Relaxed structures: SrPt2As2

Films of SrPt2As2 were cut with (001) or (010) faces. Each has the bulk's composition, and bare surfaces. The in-plane lattice was held at the bulk's, and all atoms relaxed.

SrPt2As2 (P21/c), relaxed in r2SCAN (VASP):
{"group": "P2_1/c", "cell": {"a": 9.874, "b": 4.533, "c": 8.961, "beta": 90.5}, "sites": [["As", "4e", 0.0006, 0.7435, 0.1238], ["As", "4e", 0.3721, 0.6999, 0.3868], ["Pt", "4e", 0.1165, 0.7456, 0.3745], ["Pt", "4e", 0.4988, 0.6674, 0.1424], ["Sr", "4e", 0.2462, 0.2373, 0.1269]]}

SrPt2As2 (P21/c), relaxed in PBEsol (VASP):
{"group": "P2_1/c", "cell": {"a": 9.881, "b": 4.471, "c": 8.874, "beta": 90.74}, "sites": [["As", "4e", 0.0009, 0.7433, 0.1236], ["As", "4e", 0.3728, 0.6939, 0.3885], ["Pt", "4e", 0.1205, 0.7452, 0.3745], ["Pt", "4e", 0.4993, 0.6689, 0.1421], ["Sr", "4e", 0.2465, 0.2386, 0.1275]]}

The (001) surface of SrPt2As2 (P21/c), 13.3 Å film, relaxed in r2SCAN (VASP):
30
Lattice="9.8719 0 0 0 4.5351 0 0 0 24.3286" pbc="T T F"
As 0.198 1.257 6.359
As 3.85 3.67 6.53
Sr 7.464 3.521 6.613
Pt 1.272 3.512 6.673
Pt 4.871 1.433 7.029
Pt 8.824 1.167 8.619
As 9.85 3.428 8.733
Sr 2.45 1.168 8.843
Pt 5.05 3.683 8.767
As 6.279 1.339 9.055
As 0.025 1.108 11.013
As 3.679 3.209 10.973
Pt 1.158 3.382 10.981
Sr 7.565 3.319 11.123
Pt 5.12 0.675 11.214
Pt 4.923 2.942 13.115
Sr 2.479 1.051 13.205
Pt 8.885 1.115 13.347
As 0.147 3.376 13.316
As 6.364 0.942 13.355
As 3.765 3.607 15.274
Sr 7.594 3.436 15.485
As 0.194 1.161 15.596
Pt 4.994 1.416 15.562
Pt 1.22 3.435 15.709
Pt 5.172 3.701 17.3
Pt 8.772 1.245 17.656
Sr 2.58 1.254 17.716
As 6.194 1.402 17.799
As 9.846 3.525 17.969

The (001) surface of SrPt2As2 (P21/c), 13.3 Å film, relaxed in PBEsol (VASP):
30
Lattice="9.8807 0 0 0 4.4714 0 0 0 24.3286" pbc="T T F"
As 0.175 1.244 6.406
As 3.819 3.634 6.542
Pt 1.297 3.468 6.711
Sr 7.451 3.472 6.68
Pt 4.851 1.423 7.046
Pt 8.792 1.143 8.646
As 0.009 3.373 8.784
Pt 5.041 3.639 8.779
Sr 2.451 1.141 8.865
As 6.287 1.332 9.063
As 0.019 1.079 11.011
As 3.718 3.108 10.967
Pt 1.214 3.322 11.022
Sr 7.558 3.282 11.117
Pt 5.067 0.709 11.216
Pt 4.986 2.945 13.112
Sr 2.495 1.046 13.212
Pt 8.838 1.086 13.307
As 0.153 3.315 13.318
As 6.335 0.872 13.361
As 3.765 3.568 15.266
As 0.163 1.137 15.545
Pt 5.012 1.404 15.549
Sr 7.602 3.377 15.463
Pt 1.261 3.379 15.683
Pt 5.202 3.659 17.283
Sr 2.601 1.236 17.648
Pt 8.756 1.233 17.618
As 6.233 1.398 17.787
As 9.878 3.479 17.923

The (010) surface of SrPt2As2 (P21/c), 8.9 Å film, relaxed in r2SCAN (VASP):
40
Lattice="8.9588 0.0193 0 -0.1074 9.8713 0 0 0 20.434" pbc="T T F"
As 0.976 0.126 6.66
As 5.455 0.135 6.66
As 3.037 3.758 6.76
As 7.517 3.767 6.76
Sr 3.125 7.426 6.886
Sr 7.605 7.435 6.886
Pt 3.222 1.207 6.973
Pt 7.702 1.217 6.973
Pt 0.755 4.817 7.241
Pt 5.234 4.827 7.241
Pt 2.991 4.949 9.004
Pt 7.471 4.958 9.004
Pt 0.978 8.766 8.961
Pt 5.457 8.776 8.961
Sr 1.048 2.374 9.104
Sr 5.527 2.383 9.104
As 3.213 9.807 9.063
As 7.692 9.817 9.063
As 0.844 6.236 9.264
As 5.323 6.246 9.264
As 3.528 3.645 11.17
As 8.008 3.655 11.17
Sr 3.324 7.507 11.33
Sr 7.803 7.517 11.33
As 1.159 0.074 11.371
As 5.638 0.083 11.371
Pt 1.381 4.932 11.43
Pt 5.86 4.942 11.43
Pt 3.394 1.115 11.473
Pt 7.874 1.124 11.473
Pt 3.617 5.064 13.193
Pt 8.096 5.073 13.193
Sr 1.247 2.455 13.548
Sr 5.726 2.465 13.548
Pt 1.15 8.674 13.461
Pt 5.629 8.684 13.461
As 1.335 6.123 13.674
As 5.814 6.133 13.674
As 3.396 9.755 13.774
As 7.875 9.765 13.774

The (010) surface of SrPt2As2 (P21/c), 8.9 Å film, relaxed in PBEsol (VASP):
40
Lattice="8.8738 0.0001 0 -0.1275 9.8799 0 0 0 20.434" pbc="T T F"
As 0.957 0.127 6.704
As 5.394 0.126 6.704
As 2.987 3.733 6.78
As 7.424 3.733 6.781
Pt 3.183 1.234 7.006
Pt 7.62 1.234 7.007
Sr 3.078 7.41 6.95
Sr 7.515 7.41 6.95
Pt 0.733 4.802 7.265
Pt 5.17 4.802 7.265
Pt 2.96 4.949 9.018
Pt 7.397 4.949 9.018
Pt 0.946 8.742 8.961
Pt 5.383 8.742 8.961
Sr 1.036 2.381 9.124
Sr 5.473 2.381 9.124
As 3.164 9.83 9.096
As 7.601 9.83 9.096
As 0.817 6.244 9.273
As 5.254 6.244 9.273
As 3.493 3.636 11.161
As 7.93 3.636 11.161
As 1.146 0.05 11.338
As 5.582 0.05 11.338
Sr 3.273 7.499 11.309
Sr 7.71 7.499 11.31
Pt 1.35 4.931 11.416
Pt 5.787 4.931 11.416
Pt 3.363 1.138 11.473
Pt 7.8 1.138 11.473
Pt 3.576 5.078 13.169
Pt 8.013 5.078 13.169
Pt 1.126 8.646 13.427
Pt 5.563 8.646 13.427
Sr 1.231 2.47 13.484
Sr 5.668 2.47 13.484
As 1.322 6.147 13.653
As 5.759 6.147 13.654
As 3.352 9.754 13.73
As 7.789 9.753 13.73
